Relaxed structures: SrIn2As2

A uniaxial stress strained SrIn2As2 along [11-20]. Positive strain is tensile. Indices refer to the conventional cell of the ordered crystal (P63/mmc). The atoms and the rest of the lattice relaxed, so that the only stress is the imposed one.

SrIn2As2 (P63/mmc), relaxed in r2SCAN (VASP):
{"group": "P6_3/mmc", "cell": {"a": 4.258, "c": 18.205}, "sites": [["As", "4f", "1/3", "2/3", 0.6091], ["In", "4f", "1/3", "2/3", 0.1733], ["Sr", "2a", 0, 0, 0]]}

SrIn2As2 (P63/mmc), relaxed in PBEsol (VASP):
{"group": "P6_3/mmc", "cell": {"a": 4.238, "c": 17.98}, "sites": [["As", "4f", "1/3", "2/3", 0.6084], ["In", "4f", "1/3", "2/3", 0.1728], ["Sr", "2a", 0, 0, 0]]}

SrIn2As2 (P63/mmc), relaxed in LDA (SIESTA):
{"group": "P6_3/mmc", "cell": {"a": 4.212, "c": 17.754}, "sites": [["As", "4f", "1/3", "2/3", 0.6075], ["In", "4f", "1/3", "2/3", 0.1729], ["Sr", "2a", 0, 0, 0]]}

SrIn2As2 (P63/mmc), -1.2% uniaxial strain along [11-20], relaxed in r2SCAN (VASP):
{"group": "Cmcm", "cell": {"a": 4.205, "b": 7.383, "c": 18.273}, "sites": [["As", "8f", 0, 0.3323, 0.609], ["In", "8f", 0, 0.3355, 0.1736], ["Sr", "4a", 0, 0, 0]]}

SrIn2As2 (P63/mmc), -1.2% uniaxial strain along [11-20], relaxed in PBEsol (VASP):
{"group": "Cmcm", "cell": {"a": 4.187, "b": 7.361, "c": 18.033}, "sites": [["As", "8f", 0, 0.3322, 0.6084], ["In", "8f", 0, 0.3358, 0.1731], ["Sr", "4a", 0, 0, 0]]}

SrIn2As2 (P63/mmc), -2.4% uniaxial strain along [11-20], relaxed in r2SCAN (VASP):
{"group": "Cmcm", "cell": {"a": 4.154, "b": 7.403, "c": 18.326}, "sites": [["As", "8f", 0, 0.3311, 0.609], ["In", "8f", 0, 0.3379, 0.1739], ["Sr", "4a", 0, 0, 0]]}

SrIn2As2 (P63/mmc), -2.4% uniaxial strain along [11-20], relaxed in PBEsol (VASP):
{"group": "Cmcm", "cell": {"a": 4.136, "b": 7.383, "c": 18.089}, "sites": [["As", "8f", 0, 0.3308, 0.6084], ["In", "8f", 0, 0.3385, 0.1734], ["Sr", "4a", 0, 0, 0]]}

SrIn2As2 (P63/mmc), -3.6% uniaxial strain along [11-20], relaxed in r2SCAN (VASP):
{"group": "Cmcm", "cell": {"a": 4.102, "b": 7.423, "c": 18.379}, "sites": [["As", "8f", 0, 0.3298, 0.609], ["In", "8f", 0, 0.3406, 0.1741], ["Sr", "4a", 0, 0, 0]]}

SrIn2As2 (P63/mmc), -3.6% uniaxial strain along [11-20], relaxed in PBEsol (VASP):
{"group": "Cmcm", "cell": {"a": 4.085, "b": 7.404, "c": 18.144}, "sites": [["As", "8f", 0, 0.3293, 0.6084], ["In", "8f", 0, 0.3415, 0.1736], ["Sr", "4a", 0, 0, 0]]}

SrIn2As2 (P63/mmc), -3.6% uniaxial strain along [11-20], relaxed in LDA (SIESTA):
{"group": "Cmcm", "cell": {"a": 4.06, "b": 7.361, "c": 17.925}, "sites": [["As", "8f", 0, 0.3291, 0.6076], ["In", "8f", 0, 0.3419, 0.1737], ["Sr", "4a", 0, 0, 0]]}

SrIn2As2 (P63/mmc), -3.6% uniaxial strain along [11-20], other dimensions held, relaxed in r2SCAN (VASP):
{"group": "Cmcm", "cell": {"a": 4.102, "b": 7.371, "c": 18.213}, "sites": [["As", "8f", 0, 0.3301, 0.6088], ["In", "8f", 0, 0.3398, 0.174], ["Sr", "4a", 0, 0, 0]]}

SrIn2As2 (P63/mmc), -3.6% uniaxial strain along [11-20], other dimensions held, relaxed in PBEsol (VASP):
{"group": "Cmcm", "cell": {"a": 4.085, "b": 7.34, "c": 17.98}, "sites": [["As", "8f", 0, 0.3298, 0.6081], ["In", "8f", 0, 0.3404, 0.1735], ["Sr", "4a", 0, 0, 0]]}
